Relaxed structures: MgCd5Te6

Films of MgCd5Te6 with (010) faces were cut to different thicknesses. Each has the bulk's composition, and bare surfaces. Indices refer to the conventional cell of the ordered crystal (Cm). On the cubic axes of the simpler crystal in which Mg and Cd aren't told apart, (010) is of the type {110}. The in-plane lattice was held at the bulk's, and all atoms relaxed.

MgCd5Te6 (Cm), relaxed in HSE06:
{"group": "Cm", "cell": {"a": 8.018, "b": 13.887, "c": 8.017, "beta": 109.47}, "sites": [["Cd", "2a", 0.4996, 0, 0.5006], ["Cd", "4b", 0.0005, 0.166, 0.5005], ["Cd", "4b", 0.4997, 0.1668, 0.9992], ["Mg", "2a", 0.4999, 0.5, 0.9999], ["Te", "2a", 0.1239, 0, 0.3704], ["Te", "2a", 0.1291, 0.5, 0.8765], ["Te", "4b", 0.1236, 0.1646, 0.8763], ["Te", "4b", 0.1249, 0.3331, 0.3752]]}

MgCd5Te6 (Cm), relaxed in PBEsol:
{"group": "Cm", "cell": {"a": 7.937, "b": 13.747, "c": 7.937, "beta": 109.47}, "sites": [["Cd", "2a", 0.4995, 0, 0.5005], ["Cd", "4b", 0.0005, 0.1664, 0.5005], ["Cd", "4b", 0.4997, 0.1667, 0.9993], ["Mg", "2a", 0.4999, 0.5, 0], ["Te", "2a", 0.1243, 0, 0.3725], ["Te", "2a", 0.1274, 0.5, 0.8759], ["Te", "4b", 0.1242, 0.1656, 0.8758], ["Te", "4b", 0.125, 0.3333, 0.375]]}

MgCd5Te6 (Cm), relaxed in r2SCAN:
{"group": "Cm", "cell": {"a": 8.012, "b": 13.877, "c": 8.012, "beta": 109.47}, "sites": [["Cd", "2a", 0.4994, 0, 0.5007], ["Cd", "4b", 0.0006, 0.1661, 0.5006], ["Cd", "4b", 0.4997, 0.1668, 0.9991], ["Mg", "2a", 0.4999, 0.5, 0.9999], ["Te", "2a", 0.1238, 0, 0.3705], ["Te", "2a", 0.1292, 0.5, 0.8765], ["Te", "4b", 0.1236, 0.1646, 0.8763], ["Te", "4b", 0.1249, 0.3332, 0.3751]]}

MgCd5Te6 (Cm), relaxed in r2SCAN+D3(BJ)-ATM:
{"group": "Cm", "cell": {"a": 7.973, "b": 13.81, "c": 7.973, "beta": 109.47}, "sites": [["Cd", "2a", 0.4994, 0, 0.5007], ["Cd", "4b", 0.0007, 0.1661, 0.5007], ["Cd", "4b", 0.4997, 0.1668, 0.999], ["Mg", "2a", 0.4999, 0.5, 0.9999], ["Te", "2a", 0.1237, 0, 0.3703], ["Te", "2a", 0.1293, 0.5, 0.8766], ["Te", "4b", 0.1235, 0.1645, 0.8764], ["Te", "4b", 0.125, 0.3332, 0.3751]]}

The (010) surface of MgCd5Te6 (Cm), 6.9 Å film, relaxed in HSE06:
12
Lattice="8.0174 0.0009 0 -2.6728 7.5588 0 0 0 17.5835" pbc="T T F"
Te -0.008 2.84 6.348
Te 2.684 6.606 6.296
Cd 7.811 0.149 6.965
Cd 2.463 3.925 6.965
Te 4.21 2.715 8.792
Mg -1.134 3.636 8.792
Te -1.156 6.464 8.792
Cd 1.573 7.392 8.792
Cd 7.811 0.149 10.618
Cd 2.463 3.925 10.618
Te -0.008 2.84 11.235
Te 2.684 6.606 11.288

The (010) surface of MgCd5Te6 (Cm), 6.9 Å film, relaxed in PBEsol:
12
Lattice="7.9365 0.0008 0 -2.6459 7.4832 0 0 0 17.5835" pbc="T T F"
Te -0.009 2.812 6.337
Te 2.651 6.544 6.308
Cd 7.719 0.158 7.021
Cd 2.424 3.894 7.021
Te 4.175 2.67 8.792
Mg -1.098 3.583 8.792
Te -1.126 6.398 8.792
Cd 1.575 7.305 8.792
Cd 7.719 0.158 10.562
Cd 2.424 3.894 10.562
Te -0.009 2.812 11.246
Te 2.651 6.544 11.276

The (010) surface of MgCd5Te6 (Cm), 6.9 Å film, relaxed in r2SCAN:
12
Lattice="8.0125 0.0009 0 -2.6711 7.5542 0 0 0 17.5835" pbc="T T F"
Te -0.011 2.841 6.347
Te 2.686 6.6 6.289
Cd 7.799 0.157 6.991
Cd 2.452 3.927 6.991
Te 4.213 2.701 8.792
Mg -1.136 3.636 8.792
Te -1.142 6.459 8.792
Cd 1.592 7.373 8.792
Cd 7.799 0.157 10.592
Cd 2.452 3.927 10.592
Te -0.011 2.841 11.237
Te 2.686 6.6 11.295

The (010) surface of MgCd5Te6 (Cm), 6.9 Å film, relaxed in r2SCAN+D3(BJ)-ATM:
12
Lattice="7.9733 0.0009 0 -2.658 7.5172 0 0 0 17.5835" pbc="T T F"
Te -0.019 2.832 6.343
Te 2.666 6.572 6.284
Cd 7.763 0.155 6.994
Cd 2.442 3.906 6.994
Te 4.195 2.687 8.792
Mg -1.125 3.614 8.792
Te -1.135 6.425 8.792
Cd 1.591 7.332 8.792
Cd 7.763 0.155 10.59
Cd 2.442 3.906 10.59
Te -0.019 2.832 11.24
Te 2.666 6.572 11.299

The (010) surface of MgCd5Te6 (Cm), 13.7 Å film, relaxed in HSE06:
24
Lattice="8.0173 0.0008 0 -2.6728 7.559 0 0 0 24.4569" pbc="T T F"
Te 2.649 6.631 6.22
Te -0.047 2.867 6.284
Cd 7.715 0.214 7.042
Cd 2.371 3.994 7.036
Mg -1.248 3.718 8.634
Cd 1.429 7.493 8.602
Te 4.129 2.778 8.819
Te -1.244 6.521 8.829
Te 0.056 2.796 10.979
Te 2.738 6.567 11.003
Cd 2.748 3.722 11.144
Cd -2.593 7.507 11.154
Cd -1.257 3.728 13.302
Cd 1.412 7.501 13.313
Te 4.074 2.788 13.454
Te -1.28 6.575 13.478
Te 0.093 2.741 15.628
Te 2.793 6.557 15.637
Mg -2.584 7.497 15.823
Cd 2.766 3.713 15.855
Cd 3.707 0.214 17.421
Cd 6.379 3.993 17.415
Te 3.986 2.852 18.237
Te -1.384 6.647 18.173

The (010) surface of MgCd5Te6 (Cm), 13.7 Å film, relaxed in PBEsol:
24
Lattice="7.9365 0.0008 0 -2.6459 7.4832 0 0 0 24.4569" pbc="T T F"
Te -0.041 2.834 6.3
Te 2.62 6.566 6.27
Cd 7.623 0.225 7.132
Cd 2.33 3.962 7.127
Cd 1.423 7.412 8.637
Mg -1.227 3.675 8.65
Te 4.084 2.74 8.871
Te -1.223 6.462 8.878
Te 0.061 2.764 10.991
Te 2.714 6.499 11.009
Cd 2.72 3.684 11.165
Cd -2.567 7.433 11.174
Cd -1.244 3.692 13.283
Cd 1.397 7.426 13.292
Te 4.037 2.757 13.448
Te -1.262 6.506 13.466
Te 0.1 2.72 15.579
Te 2.761 6.482 15.586
Cd 2.746 3.67 15.82
Mg -2.55 7.416 15.806
Cd 3.653 0.22 17.33
Cd 6.3 3.966 17.325
Te 3.943 2.825 18.187
Te -1.364 6.576 18.157

The (010) surface of MgCd5Te6 (Cm), 13.7 Å film, relaxed in r2SCAN:
24
Lattice="8.0124 0.0008 0 -2.6711 7.5543 0 0 0 24.4569" pbc="T T F"
Te 2.649 6.626 6.214
Te -0.049 2.867 6.284
Cd 7.697 0.223 7.073
Cd 2.356 4 7.068
Mg -1.249 3.717 8.634
Cd 1.435 7.483 8.598
Te 4.129 2.771 8.829
Te -1.238 6.516 8.837
Te 0.058 2.793 10.975
Te 2.741 6.56 10.999
Cd 2.749 3.716 11.151
Cd -2.587 7.502 11.16
Cd -1.252 3.725 13.296
Cd 1.413 7.493 13.306
Te 4.076 2.782 13.458
Te -1.277 6.57 13.482
Te 0.098 2.739 15.62
Te 2.794 6.548 15.628
Mg -2.584 7.494 15.823
Cd 2.771 3.706 15.859
Cd 3.692 0.223 17.388
Cd 6.362 4 17.384
Te 3.985 2.849 18.243
Te -1.384 6.644 18.173

The (010) surface of MgCd5Te6 (Cm), 13.7 Å film, relaxed in r2SCAN+D3(BJ)-ATM:
24
Lattice="7.9732 0.0009 0 -2.658 7.5174 0 0 0 24.4569" pbc="T T F"
Te 2.634 6.596 6.222
Te -0.052 2.855 6.292
Cd 7.661 0.221 7.098
Cd 2.346 3.98 7.092
Mg -1.241 3.698 8.64
Cd 1.43 7.445 8.606
Te 4.111 2.757 8.85
Te -1.231 6.483 8.86
Te 0.057 2.78 10.972
Te 2.727 6.527 10.999
Cd 2.734 3.698 11.162
Cd -2.575 7.467 11.173
Cd -1.246 3.708 13.284
Cd 1.405 7.456 13.295
Te 4.056 2.769 13.458
Te -1.272 6.539 13.485
Te 0.099 2.724 15.597
Te 2.782 6.516 15.607
Mg -2.57 7.456 15.816
Cd 2.759 3.686 15.851
Cd 3.675 0.221 17.365
Cd 6.332 3.98 17.359
Te 3.963 2.837 18.235
Te -1.381 6.614 18.165

The (010) surface of MgCd5Te6 (Cm), 20.6 Å film, relaxed in HSE06:
36
Lattice="8.0173 0.0008 0 -2.6728 7.559 0 0 0 31.3303" pbc="T T F"
Te 2.617 6.655 6.19
Te -0.08 2.889 6.257
Cd 7.69 0.231 6.996
Cd 2.345 4.012 6.986
Mg -1.268 3.732 8.618
Cd 1.41 7.506 8.586
Te 4.106 2.795 8.763
Te -1.267 6.537 8.777
Te 0.024 2.817 10.973
Te 2.708 6.589 10.993
Cd 2.717 3.744 11.069
Cd -2.621 7.528 11.088
Cd -1.273 3.74 13.33
Cd 1.394 7.513 13.335
Te 4.063 2.795 13.363
Te -1.292 6.584 13.398
Te 0.045 2.771 15.665
Cd 2.711 3.751 15.665
Te 2.751 6.591 15.665
Mg -2.628 7.528 15.665
Te -1.292 6.584 17.932
Te 4.063 2.795 17.968
Cd -1.273 3.74 18
Cd 1.394 7.513 17.995
Cd -2.621 7.528 20.242
Cd 2.717 3.744 20.261
Te 2.708 6.589 20.337
Te 0.024 2.817 20.357
Te 4.106 2.795 22.567
Te -1.267 6.537 22.553
Mg -1.268 3.732 22.712
Cd 1.41 7.506 22.745
Cd 7.69 0.231 24.335
Cd 2.345 4.012 24.344
Te -0.08 2.889 25.073
Te 2.617 6.655 25.14

The (010) surface of MgCd5Te6 (Cm), 20.6 Å film, relaxed in PBEsol:
36
Lattice="7.9365 0.0008 0 -2.6459 7.4832 0 0 0 31.3303" pbc="T T F"
Te -0.076 2.859 6.308
Te 2.585 6.591 6.276
Cd 7.597 0.243 7.116
Cd 2.303 3.981 7.112
Mg -1.245 3.687 8.674
Cd 1.405 7.425 8.66
Te 4.061 2.756 8.846
Te -1.245 6.477 8.853
Te 0.029 2.785 11.026
Te 2.684 6.521 11.039
Cd 2.69 3.706 11.123
Cd -2.594 7.452 11.132
Te 4.025 2.765 13.39
Cd -1.26 3.703 13.351
Te -1.273 6.513 13.41
Cd 1.381 7.437 13.354
Te 0.043 2.759 15.665
Cd 2.683 3.715 15.665
Te 2.708 6.521 15.665
Mg -2.603 7.454 15.665
Te 4.025 2.765 17.94
Te -1.273 6.513 17.92
Cd -1.26 3.703 17.98
Cd 1.381 7.437 17.977
Cd 2.69 3.706 20.207
Cd -2.594 7.452 20.198
Te 0.029 2.785 20.305
Te 2.684 6.521 20.291
Te 4.061 2.756 22.484
Te -1.245 6.477 22.477
Mg -1.245 3.687 22.656
Cd 1.405 7.425 22.67
Cd 7.597 0.243 24.214
Cd 2.303 3.981 24.219
Te -0.076 2.859 25.022
Te 2.585 6.591 25.054

The (010) surface of MgCd5Te6 (Cm), 20.6 Å film, relaxed in r2SCAN:
36
Lattice="8.0124 0.0008 0 -2.6711 7.5543 0 0 0 31.3303" pbc="T T F"
Te 2.616 6.651 6.188
Te -0.083 2.89 6.259
Cd 7.671 0.241 7.028
Cd 2.329 4.019 7.019
Mg -1.27 3.731 8.622
Cd 1.417 7.496 8.587
Te 4.105 2.788 8.772
Te -1.261 6.533 8.785
Te 0.025 2.815 10.973
Te 2.71 6.583 10.995
Cd 2.716 3.738 11.075
Cd -2.616 7.523 11.092
Cd -1.269 3.737 13.329
Cd 1.395 7.506 13.335
Te 4.063 2.792 13.366
Te -1.289 6.579 13.401
Te 0.045 2.769 15.665
Cd 2.709 3.75 15.665
Te 2.75 6.586 15.665
Mg -2.626 7.524 15.665
Te -1.289 6.579 17.929
Te 4.063 2.792 17.964
Cd -1.269 3.737 18.001
Cd 1.395 7.506 17.996
Cd -2.616 7.523 20.238
Cd 2.716 3.738 20.255
Te 2.71 6.583 20.335
Te 0.025 2.815 20.357
Te -1.261 6.533 22.545
Te 4.105 2.788 22.559
Mg -1.27 3.731 22.709
Cd 1.417 7.496 22.743
Cd 7.671 0.241 24.302
Cd 2.329 4.019 24.311
Te -0.083 2.89 25.071
Te 2.616 6.651 25.142

The (010) surface of MgCd5Te6 (Cm), 20.6 Å film, relaxed in r2SCAN+D3(BJ)-ATM:
36
Lattice="7.9732 0.0009 0 -2.658 7.5174 0 0 0 31.3303" pbc="T T F"
Te 2.598 6.622 6.213
Te -0.087 2.879 6.285
Cd 7.635 0.239 7.067
Cd 2.319 3.999 7.057
Mg -1.261 3.711 8.647
Cd 1.414 7.457 8.614
Te 4.087 2.774 8.807
Te -1.253 6.499 8.821
Te 0.023 2.802 10.991
Te 2.697 6.551 11.014
Cd 2.702 3.72 11.098
Cd -2.603 7.487 11.117
Cd -1.263 3.719 13.339
Cd 1.389 7.468 13.344
Te 4.043 2.777 13.378
Te -1.283 6.547 13.415
Te 0.044 2.755 15.665
Cd 2.694 3.732 15.665
Te 2.737 6.555 15.665
Mg -2.614 7.488 15.665
Te -1.283 6.547 17.915
Te 4.043 2.777 17.952
Cd -1.263 3.719 17.992
Cd 1.389 7.468 17.986
Cd 2.702 3.72 20.232
Cd -2.603 7.487 20.213
Te 0.023 2.802 20.339
Te 2.697 6.551 20.316
Te 4.087 2.774 22.524
Te -1.253 6.499 22.509
Mg -1.261 3.711 22.683
Cd 1.414 7.457 22.716
Cd 7.635 0.239 24.264
Cd 2.319 3.999 24.274
Te -0.087 2.879 25.046
Te 2.598 6.622 25.117
